Relaxed structures: SiGe

In SiGe, one Si atom in 16 (next to 4 Ge) was replaced by Al, Ga or In. All runs used one cell of 32 atoms, in which the atoms and the lattice relaxed.

Al substituting for Si (next to 4 Ge) in SiGe (Pm), 1 in 16, relaxed in PBE (GPAW):
32
Lattice="-6.5546 0 -6.8715 6.5585 0 -6.8753 6.5565 -7.8795 -0.0019" pbc="T T T"
Si 3.683 -3.918 -12.612
Ge -0.417 0 -12.649
Ge 2.931 -5.899 -11.45
Ge 6.961 -5.887 -11.397
Ge 0.404 -1.992 -11.395
Ge 2.878 -1.993 -11.399
Si 3.731 -5.922 -9.169
Si 6.123 -5.919 -9.117
Si -0.434 -1.96 -9.115
Si 3.733 -2.002 -9.146
Si 0.394 -3.942 -8.053
Si 6.951 -3.938 -8.055
Ge -3.74 0 -8.074
Ge 2.849 -3.963 -8.014
Si 0.437 0 -8.045
Ge 2.882 0 -8.046
Ge 6.109 -3.957 -5.773
Ge -0.447 -3.922 -5.771
Al -2.88 0 -5.758
Ge -0.413 0 -5.781
Si 3.703 0 -5.756
Si 3.681 -3.962 -5.738
Ge 2.929 -1.98 -4.577
Ge 2.876 -5.887 -4.525
Ge 7.002 -5.922 -4.547
Ge 0.445 -1.957 -4.545
Si 3.731 -5.877 -2.272
Si 6.12 -5.901 -2.274
Si -0.437 -1.978 -2.272
Si 3.729 -1.957 -2.296
Si 0.381 0 -1.211
Ge 2.847 -3.917 -1.14

Ga substituting for Si (next to 4 Ge) in SiGe (Pm), 1 in 16, relaxed in PBE (GPAW):
32
Lattice="-6.5516 0 -6.8675 6.5559 0 -6.8715 6.5537 -7.877 -0.002" pbc="T T T"
Si 3.681 -3.917 -12.606
Ge -0.418 0 -12.641
Ge 2.927 -5.897 -11.442
Ge 6.96 -5.888 -11.392
Ge 0.406 -1.989 -11.39
Ge 2.881 -1.984 -11.4
Si 3.73 -5.92 -9.161
Si 6.12 -5.916 -9.113
Si -0.434 -1.961 -9.111
Si 3.732 -1.997 -9.144
Si 6.948 -3.937 -8.051
Ge -3.732 0 -8.058
Ge 2.848 -3.959 -8.012
Si 0.394 -3.94 -8.049
Si 0.432 0 -8.042
Ge 2.877 0 -8.04
Ge 6.107 -3.954 -5.769
Ge -0.447 -3.923 -5.767
Ga -2.871 0 -5.756
Ge -0.418 0 -5.777
Si 3.7 0 -5.752
Si 3.679 -3.96 -5.736
Ge 2.925 -1.98 -4.572
Ge 2.879 -5.893 -4.531
Ge 6.995 -5.92 -4.544
Ge 0.441 -1.957 -4.542
Si 3.73 -5.88 -2.274
Si 6.118 -5.901 -2.27
Si -0.436 -1.976 -2.268
Si 3.728 -1.957 -2.291
Si 0.384 0 -1.205
Ge 2.845 -3.918 -1.142

In substituting for Si (next to 4 Ge) in SiGe (Pm), 1 in 16, relaxed in PBE (GPAW):
32
Lattice="-6.5794 0 -6.8987 6.5867 0 -6.9057 6.5831 -7.8989 -0.0035" pbc="T T T"
Si 3.704 -3.917 -12.671
Ge -0.408 0 -12.705
Ge 2.968 -5.903 -11.51
Ge 6.958 -5.89 -11.438
Ge 2.841 -2.076 -11.384
Ge 0.375 -2.009 -11.434
Si 3.75 -5.927 -9.225
Si 3.753 -2.025 -9.164
Si 6.144 -5.935 -9.145
Si -0.439 -1.964 -9.142
Ge -3.796 0 -8.214
Si 0.394 -3.953 -8.085
Si 6.977 -3.946 -8.088
Si 0.465 0 -8.091
Ge 2.912 0 -8.088
Ge 2.854 -3.986 -8.037
Si 3.7 -3.982 -5.769
Ge 6.131 -3.98 -5.801
Ge -0.452 -3.918 -5.797
In -2.882 0 -5.79
Ge -0.302 0 -5.804
Si 3.727 0 -5.786
Ge 7.061 -5.923 -4.562
Ge 0.478 -1.976 -4.558
Ge 2.964 -1.996 -4.608
Ge 2.837 -5.823 -4.482
Si 3.749 -5.874 -2.262
Si 6.141 -5.908 -2.293
Si -0.442 -1.991 -2.29
Si 3.746 -1.972 -2.322
Si 0.357 0 -1.232
Ge 2.851 -3.912 -1.135
